Relaxed structures: Ca3AsTaO7

In Ca3AsTaO7, every Ta atom was replaced by P, Nb or Bi. Each began in the structure of Ca3AsTaO7, and the atoms and the lattice relaxed within its symmetry.

Ca3AsBiO7 (I4mm), held on the lattice of Ca3AsTaO7, relaxed in PBE+D3(BJ) (VASP):
{"group": "I4mm", "cell": {"a": 3.99, "c": 20.602}, "sites": [["As", "2a", 0, 0, 0.8885], ["Bi", "2a", 0, 0, 0.0996], ["Ca", "2a", 0, 0, 0.3106], ["Ca", "2a", 0, 0, 0.4692], ["Ca", "2a", 0, 0, 0.692], ["O", "2a", 0, 0, 0.2104], ["O", "2a", 0, 0, 0.8006], ["O", "2a", 0, 0, 0.9948], ["O", "4b", 0, 0.5, 0.1219], ["O", "4b", 0, 0.5, 0.3953]]}
